Relaxed structures: Cd2SeTe

Films of Cd2SeTe with (11-20) faces were cut to different thicknesses. Each has the bulk's composition, and bare surfaces. Indices refer to the conventional cell of the ordered crystal (R3m). On the cubic axes of the simpler crystal in which Se and Te aren't told apart, (11-20) is of the type {110}. The in-plane lattice was held at the bulk's, and all atoms relaxed.

The (11-20) surface of Cd2SeTe (R3m), 4.5 Å film, relaxed in PBE:
8
Lattice="7.85 0 0 -2.6171 7.4015 0 0 0 15.2663" pbc="T T F"
Te 4.114 2.64 6.139
Se -1.112 6.338 6.417
Cd 3.693 0.113 7.298
Cd 6.387 3.862 7.263
Cd 7.695 0.161 8.004
Cd 2.385 3.814 7.968
Se 0.197 2.637 8.85
Te 2.806 6.341 9.128

The (11-20) surface of Cd2SeTe (R3m), 6.8 Å film, relaxed in PBE:
12
Lattice="7.85 0 0 -2.6171 7.4015 0 0 0 17.5326" pbc="T T F"
Te 3.926 2.809 6.228
Se -1.287 6.429 6.445
Cd 3.654 0.125 6.913
Cd 6.398 3.867 7.02
Se 0.162 2.653 8.766
Cd 2.773 3.488 8.766
Te 2.793 6.363 8.766
Cd -2.33 7.296 8.766
Cd 6.398 3.867 10.512
Cd 3.654 0.125 10.62
Se -1.287 6.429 11.088
Te 3.926 2.809 11.305

The (11-20) surface of Cd2SeTe (R3m), 9.1 Å film, relaxed in PBE:
16
Lattice="7.85 0 0 -2.6171 7.4015 0 0 0 19.7988" pbc="T T F"
Te 3.962 2.783 6.111
Se -1.278 6.428 6.469
Cd 3.625 0.174 7.047
Cd 6.327 3.89 7.148
Cd 2.646 3.573 8.485
Cd -2.424 7.366 8.663
Se 0.112 2.693 8.846
Te 2.728 6.399 8.903
Te 4.037 2.698 10.896
Se -1.196 6.394 10.953
Cd -1.116 3.665 11.136
Cd 1.338 7.274 11.314
Cd 7.636 0.189 12.65
Cd 2.316 3.875 12.752
Se 0.03 2.728 13.329
Te 2.653 6.484 13.688
